Relaxed structures from a DFT study of Zn on Ta's site in SrBi2Ta2O9 (Cmc21)

They can include metastable forms and reference structures, such as a clean host or a free molecule. Learned potentials proposed many of the starting structures, and made any amorphous part.

A periodic cell (16 Bi, 72 O, 8 Sr, 15 Ta and 1 Zn atoms, net moment 1 μB), relaxed in DD-RSH-CAM:
112
Lattice="0 0 -11.1166 0 11.1055 -5.5583 12.5713 -2.7764 0" pbc="T T T"
O 10.398 8.375 -15.533
O 6.284 8.491 -15.105
O 8.673 4.575 -14.171
O 3.906 7.284 -14.188
O 12.535 3.981 -14.104
Ta 2.066 6.943 -14.088
Sr 0.006 9.723 -14.067
Ta 10.524 4.182 -14.025
Bi 5.023 4.038 -13.428
Bi 7.549 6.755 -13.426
Bi 5.04 9.487 -13.375
O 10.495 2.753 -12.744
O 10.884 5.546 -12.668
O 2.007 5.588 -12.728
O 10.377 8.28 -12.722
O 1.705 8.366 -12.709
O 6.232 2.609 -12.372
O 6.363 5.377 -12.355
O 6.238 8.123 -12.316
O 3.919 3.882 -11.482
O 0.09 10.051 -11.474
O 8.681 1.018 -11.395
O 12.564 1.634 -11.361
O 3.886 9.298 -11.363
Sr 12.57 4.109 -11.285
Ta 2.081 4.185 -11.258
O 8.693 6.539 -11.274
Ta 10.5 6.931 -11.251
Sr 0.04 1.413 -11.237
Ta 10.515 1.377 -11.245
Ta 2.034 9.597 -11.157
Bi 5.177 1.537 -10.865
Bi 7.595 -1.18 -10.587
Bi 7.557 4.38 -10.617
Bi 5.012 7.135 -10.612
O 10.516 2.84 -9.976
O 1.724 2.89 -9.966
O 2.081 5.63 -9.951
O 10.56 8.376 -9.96
O 2.067 -0.021 -9.932
O 10.879 0.043 -9.9
O 10.996 5.607 -9.908
O 1.606 8.332 -9.874
O 6.345 0.216 -9.607
O 6.179 2.957 -9.593
O 6.227 8.502 -9.573
O 6.306 5.689 -9.521
O 8.626 -0.969 -8.647
Zn 1.779 1.512 -8.63
O 8.71 4.586 -8.643
O 3.883 7.372 -8.597
O 12.414 -1.68 -8.536
Ta 10.498 -1.392 -8.451
Sr 0.017 4.15 -8.467
Ta 10.54 4.186 -8.479
O 0.011 6.659 -8.524
Ta 2.053 6.933 -8.413
Sr 12.561 6.998 -8.409
Bi 7.566 1.18 -7.853
Bi 5.124 4.079 -7.879
Bi 7.584 6.79 -7.859
Bi 4.997 9.514 -7.856
O 3.472 0.562 -7.391
O 10.466 2.748 -7.191
O 10.497 8.285 -7.201
O 10.834 -0.023 -7.115
O 2.306 0.081 -7.111
O 1.665 2.829 -7.088
O 10.906 5.523 -7.129
O 2.108 5.55 -7.122
O 1.646 8.313 -7.136
O 6.173 2.568 -6.856
O 6.371 -0.209 -6.801
O 6.367 5.391 -6.819
O 6.25 8.188 -6.81
O 8.669 6.555 -5.873
O 8.655 1.028 -5.811
O 12.521 1.64 -5.765
O 12.544 7.206 -5.771
O 3.906 9.332 -5.829
Sr 0.004 1.427 -5.712
Ta 10.506 1.401 -5.696
O 3.934 3.816 -5.746
Ta 2.09 4.076 -5.744
Sr 0.008 6.921 -5.69
Ta 10.51 6.951 -5.693
Ta 2.073 9.758 -5.654
Bi 7.546 -1.188 -5.083
Bi 5.042 1.645 -5.054
Bi 5.052 7.176 -5.077
Bi 7.622 4.379 -5.023
O 2.066 0.012 -4.386
O 10.469 2.843 -4.396
O 1.994 5.582 -4.362
O 10.877 5.601 -4.35
O 1.659 8.338 -4.37
O 10.876 0.042 -4.339
O 1.673 2.787 -4.34
O 6.362 0.171 -4.001
O 6.301 2.957 -4
O 6.392 5.763 -4.009
O 8.676 -0.99 -3.011
O 0.004 1.178 -2.98
O 3.903 1.783 -3.024
Ta 10.526 -1.357 -2.915
Ta 2.071 1.416 -2.913
Sr 0.027 4.199 -2.932
Bi 7.58 1.161 -2.356
O 2.064 -0.022 -1.609
O 10.902 -0.024 -1.561
O 1.692 2.778 -1.589
O 6.25 -0.037 -1.196

A periodic cell (16 Bi, 72 O, 8 Sr, 15 Ta and 1 Zn atoms, charge -1), relaxed in DD-RSH-CAM:
112
Lattice="0 0 -11.1166 0 11.1055 -5.5583 12.5713 -2.7764 0" pbc="T T T"
O 10.464 8.36 -15.532
O 1.664 8.35 -15.442
O 6.233 8.537 -15.12
O 8.708 4.517 -14.195
O 0.002 6.716 -14.094
O 3.897 7.351 -14.116
Ta 10.548 4.163 -14.021
Ta 2.062 6.97 -13.976
Sr 0.034 9.737 -13.997
Bi 5.008 4.015 -13.447
Bi 7.573 6.726 -13.374
Bi 5.001 9.468 -13.402
O 10.505 2.707 -12.758
O 2.071 5.476 -12.786
O 10.896 5.502 -12.672
O 10.379 8.236 -12.743
O 1.635 8.237 -12.609
O 6.206 2.589 -12.371
O 6.363 5.342 -12.352
O 6.234 8.138 -12.348
O 3.911 3.757 -11.465
O 8.69 0.982 -11.396
O 0.001 4.412 -11.353
O 3.903 9.282 -11.359
O 8.667 6.444 -11.33
O 12.505 7.176 -11.278
Ta 2.074 9.742 -11.285
Sr 0.043 1.362 -11.185
Ta 10.517 1.358 -11.24
Ta 2.065 4.109 -11.228
Sr 12.569 4.134 -11.215
Ta 10.511 6.923 -11.227
Bi 5.091 1.612 -10.85
Bi 7.586 -1.164 -10.596
Bi 7.541 4.401 -10.582
Bi 5.01 7.165 -10.605
O 2.11 -0.02 -10.077
O 10.475 2.808 -9.97
O 2.101 5.598 -9.981
O 10.426 8.357 -9.955
O 10.897 0.029 -9.897
O 1.701 2.835 -9.936
O 10.886 5.555 -9.876
O 1.627 8.346 -9.873
O 6.35 0.236 -9.61
O 6.238 8.531 -9.581
O 6.093 2.925 -9.54
O 6.345 5.754 -9.536
O 8.653 -0.963 -8.658
Zn 1.942 1.212 -8.616
O 12.57 3.844 -8.572
O 8.681 4.512 -8.566
O 3.896 7.364 -8.606
O 12.452 -1.635 -8.508
Ta 10.514 -1.412 -8.453
Sr 0.096 4.091 -8.462
Ta 10.523 4.146 -8.465
Ta 2.048 6.968 -8.498
Sr 0.009 9.73 -8.476
Bi 7.463 1.217 -7.919
Bi 4.991 9.515 -7.851
Bi 4.932 4.047 -7.777
Bi 7.558 6.751 -7.831
O 3.285 2.257 -7.586
O 1.975 -0.215 -7.167
O 10.539 2.7 -7.172
O 2.134 5.526 -7.17
O 10.499 8.268 -7.204
O 10.841 -0.064 -7.096
O 2.032 2.775 -7.075
O 10.915 5.485 -7.116
O 1.614 8.25 -7.129
O 6.32 -0.164 -6.813
O 6.133 2.595 -6.816
O 6.228 8.163 -6.802
O 6.338 5.421 -6.744
O 0.111 4.265 -5.891
O 3.896 9.264 -5.88
O 8.682 1.051 -5.758
O 8.694 6.537 -5.835
O 12.558 7.171 -5.799
Ta 10.495 1.344 -5.704
Sr 0.124 1.399 -5.747
O 3.982 3.961 -5.668
Sr 0.002 6.895 -5.687
Ta 10.533 6.922 -5.694
Ta 2.058 9.679 -5.696
Ta 2.12 4.243 -5.62
Bi 7.541 -1.166 -5.09
Bi 5.004 1.65 -5.09
Bi 7.571 4.384 -5.059
Bi 5.062 7.155 -5.086
O 2.082 0.067 -4.418
O 10.627 2.789 -4.412
O 2.026 5.664 -4.385
O 10.937 0.018 -4.349
O 1.73 2.841 -4.307
O 10.911 5.576 -4.346
O 6.351 0.204 -4.036
O 6.25 2.967 -3.999
O 6.391 5.761 -3.987
O 12.561 -1.639 -3.048
O 8.69 -0.945 -3.048
O 3.898 1.779 -2.97
Ta 10.537 -1.377 -2.92
Ta 2.074 1.391 -2.906
Sr 0.009 4.177 -2.88
Bi 7.562 1.155 -2.363
O 2.064 -0.102 -1.687
O 10.921 -0.057 -1.554
O 1.638 2.703 -1.552
O 6.28 -0.095 -1.227

A periodic cell (16 Bi, 72 O, 8 Sr, 15 Ta and 1 Zn atoms, charge -3), relaxed in DD-RSH-CAM:
112
Lattice="0 0 -11.1166 0 11.1055 -5.5583 12.5713 -2.7764 0" pbc="T T T"
O 1.658 8.341 -15.462
O 10.386 8.395 -15.548
O 6.224 8.512 -15.135
O 12.541 3.926 -14.115
O 8.684 4.595 -14.13
O 3.89 7.323 -14.141
Ta 10.515 4.194 -14.023
Ta 2.065 6.924 -14.047
Sr 0.102 9.784 -14.012
Bi 5.031 3.933 -13.4
Bi 7.572 6.712 -13.411
Bi 5.025 9.49 -13.403
O 10.47 2.719 -12.767
O 2.032 5.521 -12.739
O 10.906 5.512 -12.655
O 1.655 8.276 -12.662
O 10.408 8.258 -12.743
O 6.25 2.61 -12.356
O 6.353 5.358 -12.353
O 6.224 8.125 -12.35
O 8.674 1.004 -11.387
O 12.537 1.654 -11.356
O 3.912 3.81 -11.371
O 8.679 6.528 -11.38
O 3.91 9.304 -11.362
O 12.528 7.167 -11.309
Ta 2.079 9.732 -11.301
Ta 10.523 1.385 -11.243
Ta 2.069 4.137 -11.219
Sr 0.021 6.935 -11.239
Ta 10.516 6.93 -11.236
Sr 0.08 1.386 -11.138
Bi 7.566 -1.171 -10.597
Bi 7.55 4.358 -10.643
Bi 5.033 7.146 -10.623
Bi 4.918 1.589 -10.464
O 2.084 -0.018 -9.973
O 10.46 2.843 -9.985
O 2.056 5.611 -9.956
O 10.485 8.378 -9.967
O 10.867 0.065 -9.884
O 1.66 2.872 -9.934
O 10.884 5.584 -9.873
O 1.623 8.339 -9.878
O 6.324 0.177 -9.552
O 6.251 2.976 -9.577
O 6.374 5.751 -9.592
O 6.223 8.525 -9.567
O 12.412 -1.647 -8.569
O 8.639 -0.933 -8.61
O 12.54 3.876 -8.557
O 8.679 4.557 -8.575
O 3.885 7.327 -8.599
O 4.09 1.874 -8.541
Sr 0.051 4.118 -8.453
Ta 10.517 4.166 -8.456
Ta 2.05 6.985 -8.481
Sr 0.019 9.738 -8.469
Ta 10.527 -1.393 -8.443
Zn 2.155 1.423 -8.447
Bi 4.945 3.825 -7.885
Bi 7.583 1.139 -7.843
Bi 7.555 6.691 -7.848
Bi 5.034 9.525 -7.836
O 10.461 2.699 -7.196
O 10.499 8.251 -7.21
O 2.01 -0.099 -7.087
O 10.87 -0.047 -7.081
O 2.049 5.549 -7.145
O 10.913 5.491 -7.101
O 1.628 8.298 -7.132
O 1.608 2.831 -7.043
O 6.348 -0.196 -6.785
O 6.254 2.601 -6.755
O 6.213 8.12 -6.797
O 6.367 5.376 -6.75
O 8.672 0.98 -5.803
Sr 0.081 1.365 -5.752
O 3.901 3.772 -5.79
O 8.697 6.523 -5.834
O 12.548 7.199 -5.76
O 3.903 9.323 -5.836
Ta 10.515 1.385 -5.672
O 12.519 1.666 -5.731
Ta 2.062 4.108 -5.743
Sr 0.029 6.928 -5.678
Ta 10.521 6.945 -5.679
Ta 2.075 9.737 -5.659
Bi 7.567 -1.179 -5.051
Bi 5.041 1.589 -5.092
Bi 7.53 4.362 -5.123
Bi 5.054 7.127 -5.103
O 10.448 2.849 -4.41
O 2.023 5.595 -4.37
O 2.054 0.009 -4.347
O 10.899 0.045 -4.316
O 1.659 2.806 -4.315
O 10.91 5.611 -4.32
O 6.355 0.192 -4.022
O 6.216 2.965 -4.023
O 6.361 5.737 -4.015
O 8.698 -1.016 -3.051
O 12.563 -1.632 -3.013
O 3.889 1.759 -3.038
Ta 10.534 -1.377 -2.903
Ta 2.058 1.398 -2.916
Sr 0.026 4.188 -2.905
Bi 7.536 1.205 -2.254
O 2.045 -0.035 -1.612
O 1.668 2.75 -1.56
O 10.906 -0.058 -1.536
O 6.374 -0.217 -1.252

A periodic cell (16 Bi, 72 O, 8 Sr, 15 Ta and 1 Zn atoms, charge -2, net moment 1 μB), relaxed in DD-RSH-CAM:
112
Lattice="0 0 -11.1166 0 11.1055 -5.5583 12.5713 -2.7764 0" pbc="T T T"
O 1.654 8.329 -15.464
O 10.395 8.382 -15.543
O 6.216 8.538 -15.116
O 12.54 3.926 -14.115
O 8.681 4.584 -14.149
O 3.893 7.324 -14.146
Ta 10.525 4.181 -14.017
Ta 2.059 6.915 -14.048
Sr 0.089 9.761 -14.008
Bi 5.036 3.991 -13.415
Bi 7.581 6.731 -13.387
Bi 5.01 9.484 -13.389
O 10.491 2.713 -12.762
O 2.037 5.505 -12.749
O 10.895 5.506 -12.655
O 10.401 8.25 -12.742
O 1.653 8.259 -12.657
O 6.228 2.587 -12.366
O 6.364 5.359 -12.353
O 6.222 8.13 -12.341
O 8.681 0.998 -11.399
O 3.922 3.804 -11.419
O 8.669 6.527 -11.359
O 12.556 1.628 -11.335
O 12.524 7.164 -11.307
O 3.906 9.275 -11.346
Ta 2.073 9.722 -11.296
Ta 10.524 1.374 -11.238
Ta 2.074 4.129 -11.22
Sr 0.017 6.919 -11.235
Ta 10.521 6.928 -11.229
Sr 0.078 1.381 -11.147
Bi 5.064 1.614 -10.699
Bi 7.576 -1.161 -10.584
Bi 7.583 4.388 -10.617
Bi 5.018 7.156 -10.609
O 2.039 -0.041 -9.974
O 10.461 2.833 -9.984
O 2.076 5.607 -9.964
O 10.476 8.377 -9.963
O 10.868 0.052 -9.882
O 1.718 2.858 -9.917
O 10.882 5.578 -9.875
O 1.618 8.332 -9.875
O 6.341 0.223 -9.582
O 6.228 2.993 -9.604
O 6.366 5.744 -9.553
O 6.227 8.522 -9.562
O 12.427 -1.652 -8.561
O 8.639 -0.949 -8.612
O 12.54 3.866 -8.562
O 8.678 4.558 -8.584
O 3.887 7.328 -8.587
Zn 1.993 1.37 -8.452
O 3.983 1.861 -8.536
Ta 10.52 4.159 -8.454
Ta 2.043 6.978 -8.482
Sr 0.015 9.735 -8.466
Ta 10.525 -1.4 -8.44
Sr 0.053 4.112 -8.449
Bi 7.585 1.154 -7.839
Bi 5.064 3.988 -7.845
Bi 7.578 6.74 -7.85
Bi 5.024 9.513 -7.83
O 10.456 2.694 -7.196
O 2.044 5.535 -7.155
O 10.48 8.248 -7.211
O 2.027 -0.127 -7.092
O 10.862 -0.055 -7.081
O 10.907 5.483 -7.103
O 1.625 8.285 -7.132
O 1.612 2.817 -7.031
O 6.34 -0.191 -6.797
O 6.229 2.59 -6.796
O 6.372 5.373 -6.785
O 6.229 8.135 -6.788
O 8.665 0.983 -5.806
O 3.924 3.824 -5.802
Ta 2.069 4.102 -5.75
O 8.687 6.514 -5.839
O 12.536 7.186 -5.782
O 3.899 9.31 -5.834
Sr 0.072 1.368 -5.726
Ta 10.517 1.38 -5.67
O 12.515 1.657 -5.73
Sr 0.026 6.915 -5.679
Ta 10.525 6.939 -5.678
Ta 2.063 9.725 -5.66
Bi 7.559 -1.173 -5.063
Bi 5.044 1.617 -5.071
Bi 7.586 4.391 -5.059
Bi 5.038 7.157 -5.073
O 10.441 2.843 -4.409
O 2.019 5.591 -4.375
O 2.056 0.003 -4.35
O 10.891 0.037 -4.315
O 1.681 2.804 -4.314
O 10.902 5.601 -4.323
O 6.352 0.195 -4.021
O 6.241 2.972 -4.009
O 6.372 5.76 -4.013
O 12.559 -1.631 -3.013
O 8.683 -0.994 -3.036
O 3.896 1.765 -3.03
Ta 10.528 -1.377 -2.898
Ta 2.063 1.392 -2.914
Sr 0.031 4.176 -2.906
Bi 7.569 1.175 -2.297
O 2.053 -0.048 -1.616
O 1.667 2.732 -1.553
O 10.91 -0.063 -1.535
O 6.332 -0.158 -1.233

A periodic cell (16 Bi, 72 O, 8 Sr and 16 Ta atoms), relaxed in DD-RSH-CAM:
112
Lattice="0 0 -11.1166 0 11.1055 -5.5583 12.5713 -2.7764 0" pbc="T T T"
O 1.67 8.346 -15.453
O 10.514 8.355 -15.491
O 6.239 8.493 -15.116
O 12.569 3.933 -14.1
O 8.68 4.532 -14.146
O 3.888 7.323 -14.143
Ta 10.511 4.17 -14.019
Ta 2.058 6.95 -14.023
Sr 12.569 6.951 -14.018
Bi 5.031 3.952 -13.4
Bi 7.529 6.734 -13.417
Bi 5.008 9.502 -13.385
O 1.674 2.745 -12.668
O 10.515 2.736 -12.717
O 2.054 5.516 -12.716
O 10.892 5.523 -12.666
O 1.671 8.297 -12.669
O 10.515 8.287 -12.714
O 6.226 2.581 -12.341
O 6.341 5.369 -12.334
O 6.222 8.138 -12.337
O 8.679 1.011 -11.365
O 3.892 3.789 -11.367
O 8.678 6.565 -11.353
O 3.885 9.332 -11.388
O 12.569 1.612 -11.322
O 0.007 9.941 -11.325
Sr 12.568 -1.409 -11.243
Ta 10.51 1.371 -11.241
Ta 2.062 4.145 -11.244
Sr 0.002 6.916 -11.242
Ta 10.502 6.921 -11.241
Ta 2.05 9.698 -11.243
Bi 7.546 -1.202 -10.614
Bi 5.038 1.576 -10.614
Bi 7.546 4.365 -10.618
Bi 5.032 7.129 -10.621
O 2.056 0.024 -9.935
O 10.894 0.017 -9.893
O 1.676 2.792 -9.889
O 10.512 2.804 -9.935
O 2.052 5.576 -9.931
O 10.901 5.572 -9.893
O 1.677 8.345 -9.891
O 10.523 8.353 -9.934
O 6.347 0.169 -9.555
O 6.238 2.951 -9.557
O 6.341 5.726 -9.551
O 6.223 8.511 -9.561
O 8.678 -1.013 -8.58
O 3.891 1.753 -8.586
O 8.68 4.542 -8.593
O 3.893 7.306 -8.585
O 12.569 -1.622 -8.542
Ta 10.513 -1.382 -8.459
Ta 2.062 1.394 -8.463
O 12.566 3.931 -8.541
Sr 0.003 4.178 -8.463
Ta 10.513 4.172 -8.462
Ta 2.062 6.949 -8.462
Sr 0.002 9.73 -8.459
Bi 7.55 1.166 -7.837
Bi 5.035 3.959 -7.84
Bi 7.55 6.734 -7.837
Bi 5.035 9.512 -7.845
O 2.062 -0.041 -7.156
O 10.504 2.736 -7.16
O 2.054 5.515 -7.156
O 10.515 8.291 -7.157
O 10.899 -0.032 -7.11
O 1.677 2.744 -7.111
O 10.892 5.523 -7.11
O 1.675 8.297 -7.111
O 6.329 -0.18 -6.766
O 6.233 2.583 -6.777
O 6.346 5.365 -6.773
O 6.224 8.136 -6.781
O 8.682 1 -5.814
O 12.567 1.616 -5.772
O 3.892 3.791 -5.817
O 8.68 6.568 -5.814
O 3.892 9.326 -5.802
O 0 9.944 -5.769
Sr 0.002 1.365 -5.683
Ta 10.514 1.372 -5.684
Ta 2.062 4.145 -5.684
Sr 0.001 6.921 -5.683
Ta 10.513 6.925 -5.683
Ta 2.064 9.699 -5.682
Bi 7.547 -1.192 -5.063
Bi 5.043 1.57 -5.076
Bi 7.543 4.351 -5.061
Bi 5.032 7.142 -5.068
O 2.06 0.024 -4.376
O 10.516 2.802 -4.376
O 2.054 5.579 -4.374
O 10.901 0.019 -4.334
O 1.676 2.795 -4.334
O 10.894 5.572 -4.333
O 6.346 0.173 -3.994
O 6.228 2.951 -4.008
O 6.347 5.727 -3.997
O 8.682 -1.021 -3.034
O 0.001 1.153 -2.981
O 3.891 1.761 -3.024
Ta 10.514 -1.382 -2.906
Ta 2.066 1.393 -2.904
Sr 0.002 4.177 -2.901
Bi 7.549 1.18 -2.278
O 2.066 -0.042 -1.599
O 10.895 -0.031 -1.553
O 6.351 -0.194 -1.218

A periodic cell (16 Bi, 72 O, 8 Sr, 15 Ta and 1 Zn atoms, charge +3), relaxed in HSE06:
112
Lattice="0 0 -11.1166 0 11.1055 -5.5583 12.5713 -2.7764 0" pbc="T T T"
O 10.383 8.387 -15.509
O 1.648 8.382 -15.418
O 6.085 8.607 -15.062
O 12.556 3.931 -14.091
O 8.619 4.577 -14.12
Sr 12.539 6.944 -14.059
Ta 10.478 4.17 -14.021
Ta 2.037 6.944 -14.029
O 3.888 7.551 -14.046
Bi 7.494 6.736 -13.5
Bi 5.005 3.955 -13.393
Bi 4.948 9.405 -13.44
O 1.727 2.788 -12.687
O 10.404 2.755 -12.724
O 2.085 5.55 -12.724
O 10.396 8.281 -12.706
O 10.881 5.546 -12.648
O 1.637 8.29 -12.6
O 6.316 5.402 -12.334
O 6.167 8.113 -12.325
O 6.243 2.624 -12.241
O 3.852 9.548 -11.628
O 0.183 10.149 -11.528
O 12.511 1.654 -11.402
O 8.621 0.965 -11.335
O 3.929 3.845 -11.327
Ta 2.066 4.147 -11.262
Sr 12.526 4.105 -11.25
Ta 10.438 6.926 -11.256
Sr 12.537 -1.35 -11.25
Ta 10.489 1.382 -11.226
O 8.635 6.578 -11.24
Ta 1.987 9.597 -11.156
Bi 7.539 -1.115 -10.689
Bi 7.601 4.377 -10.663
Bi 5.019 7.01 -10.656
Bi 4.932 1.708 -10.558
O 1.573 2.88 -9.989
O 2.046 5.644 -9.956
O 10.616 8.355 -9.951
O 10.878 0.059 -9.876
O 10.454 2.847 -9.947
O 10.984 5.622 -9.906
O 1.65 8.399 -9.823
O 2.619 -0.073 -9.616
O 6.287 0.221 -9.595
O 6.301 5.698 -9.597
O 6.229 8.414 -9.537
O 6.288 3.038 -9.44
O 8.651 -0.936 -8.568
O 3.99 2.329 -8.558
O 8.695 4.65 -8.625
O 3.873 7.29 -8.556
O 12.503 -1.689 -8.529
Ta 10.556 -1.403 -8.453
Zn 2.018 1.699 -8.535
O 12.555 3.93 -8.54
Ta 10.518 4.195 -8.452
O 3.064 -0.618 -8.387
Sr 12.562 1.372 -8.441
Ta 2.056 6.867 -8.449
Sr 12.497 6.998 -8.402
Bi 7.503 6.755 -7.959
Bi 7.634 0.993 -7.944
Bi 5.009 9.491 -7.876
Bi 5.206 3.696 -7.701
O 10.537 8.27 -7.167
O 10.893 -0.001 -7.084
O 10.479 2.75 -7.148
O 2.013 5.54 -7.127
O 10.922 5.545 -7.081
O 1.633 8.329 -7.094
O 1.614 2.765 -6.966
O 6.196 -0.264 -6.927
O 6.207 5.305 -6.923
O 6.199 8.093 -6.746
O 6.379 2.494 -6.593
O 3.962 3.901 -6.008
O 8.645 0.911 -5.776
O 8.618 6.55 -5.831
O 3.902 9.204 -5.816
Ta 10.444 1.364 -5.679
Ta 2.035 4.101 -5.702
Sr 12.531 4.129 -5.66
Ta 10.422 6.936 -5.674
Ta 2.041 9.61 -5.734
Sr 12.557 -1.328 -5.642
O 0.018 4.428 -5.632
O 0.068 10.053 -5.627
Bi 4.916 7.178 -5.151
Bi 7.539 -1.295 -5.072
Bi 5.035 1.471 -4.998
Bi 7.554 4.302 -4.993
O 2.153 0.064 -4.415
O 10.412 2.846 -4.382
O 2.184 5.662 -4.367
O 10.87 0.04 -4.298
O 1.827 2.848 -4.253
O 10.857 5.597 -4.322
O 6.31 0.084 -4.021
O 6.315 5.755 -4.019
O 6.266 2.894 -3.898
O 8.642 -1.163 -3.092
O 0.053 1.181 -2.961
Ta 10.494 -1.378 -2.91
Ta 2.108 1.395 -2.875
Sr 12.566 1.385 -2.903
O 3.973 1.696 -2.944
Bi 7.503 1.229 -2.254
O 10.825 -0.041 -1.55
O 2.128 0.037 -1.439
O 6.31 -0.208 -1.246

A periodic cell (16 Bi, 72 O, 8 Sr, 15 Ta and 1 Zn atoms, charge +3), relaxed in DD-RSH-CAM:
112
Lattice="0 0 -11.1166 0 11.1055 -5.5583 12.5713 -2.7764 0" pbc="T T T"
O 10.422 8.381 -15.511
O 1.626 8.411 -15.449
O 6.121 8.496 -15.038
O 8.637 4.526 -14.094
O 0.009 6.74 -14.102
Sr 12.534 6.958 -14.057
O 3.858 7.638 -14.143
Ta 10.483 4.186 -14.017
Ta 2.028 6.963 -14.044
Bi 4.988 9.52 -13.506
Bi 7.397 6.749 -13.407
Bi 4.975 3.891 -13.342
O 10.475 2.779 -12.72
O 2.117 5.582 -12.731
O 10.876 5.575 -12.664
O 10.433 8.307 -12.703
O 1.656 8.315 -12.625
O 6.073 8.145 -12.362
O 6.235 2.614 -12.225
O 6.255 5.436 -12.219
O 3.819 9.696 -11.754
O 0.223 10.172 -11.546
O 12.539 1.664 -11.415
O 3.896 3.752 -11.357
Sr 12.536 -1.345 -11.269
O 8.631 1.026 -11.33
Ta 2.028 4.146 -11.277
Sr 12.523 4.123 -11.276
Ta 10.411 6.943 -11.261
Ta 10.492 1.387 -11.236
O 8.623 6.633 -11.216
Ta 2.004 9.62 -11.181
Bi 7.551 4.313 -10.584
Bi 4.998 6.922 -10.591
Bi 7.479 -1.201 -10.542
Bi 4.909 1.703 -10.505
O 10.493 2.835 -9.952
O 1.558 2.877 -10.012
O 2.062 5.626 -9.96
O 10.647 8.356 -9.952
O 10.884 0.058 -9.902
O 10.973 5.633 -9.932
O 1.701 8.391 -9.864
O 2.66 -0.053 -9.737
O 6.221 8.318 -9.565
O 6.083 5.442 -9.451
O 6.077 -0.017 -9.419
O 6.377 2.876 -9.423
O 12.499 -1.677 -8.551
O 8.659 -0.966 -8.58
O 3.99 2.498 -8.644
O 12.56 3.967 -8.621
O 8.709 4.601 -8.641
Ta 10.574 -1.388 -8.455
O 3.09 -0.509 -8.485
Sr 12.56 1.388 -8.464
Zn 2.049 1.738 -8.543
Ta 10.548 4.206 -8.474
Ta 2.036 6.875 -8.471
Sr 12.505 7.019 -8.451
O 3.86 7.254 -8.541
Bi 7.619 1.004 -7.81
Bi 5.28 3.799 -7.77
Bi 7.553 6.73 -7.798
Bi 5.025 9.433 -7.784
O 10.565 2.783 -7.153
O 10.605 8.301 -7.173
O 10.898 0.016 -7.111
O 1.901 5.578 -7.13
O 10.936 5.562 -7.117
O 1.621 8.348 -7.133
O 1.608 2.788 -6.985
O 6.241 -0.276 -6.814
O 6.321 5.263 -6.818
O 6.216 8.056 -6.701
O 6.321 2.489 -6.639
O 3.944 4.015 -6.157
O 8.664 6.622 -5.899
O 3.886 9.154 -5.851
O 8.676 1.001 -5.845
Ta 2.039 9.608 -5.761
Sr 12.561 -1.308 -5.658
Ta 10.493 1.391 -5.687
Ta 2.064 4.118 -5.737
Sr 12.537 4.128 -5.672
Ta 10.492 6.959 -5.682
O 0.053 10.046 -5.655
O 0.019 4.409 -5.625
Bi 4.897 7.108 -5.055
Bi 7.472 -1.374 -5.033
Bi 5.052 1.431 -4.971
Bi 7.537 4.252 -4.896
O 2.152 0.058 -4.393
O 10.463 2.847 -4.378
O 2.181 5.678 -4.379
O 10.845 0.041 -4.323
O 1.868 2.86 -4.292
O 10.85 5.597 -4.344
O 6.299 0.04 -3.999
O 6.314 5.721 -3.957
O 6.24 2.868 -3.913
O 8.65 -1.2 -3.073
O 0.067 1.221 -3.002
Ta 10.491 -1.367 -2.926
Ta 2.094 1.407 -2.897
Sr 12.565 1.394 -2.93
O 3.962 1.731 -2.929
Bi 7.497 1.163 -2.156
O 10.826 -0.013 -1.576
O 1.704 2.807 -1.6
O 2.098 0.049 -1.457
O 6.295 -0.227 -1.162
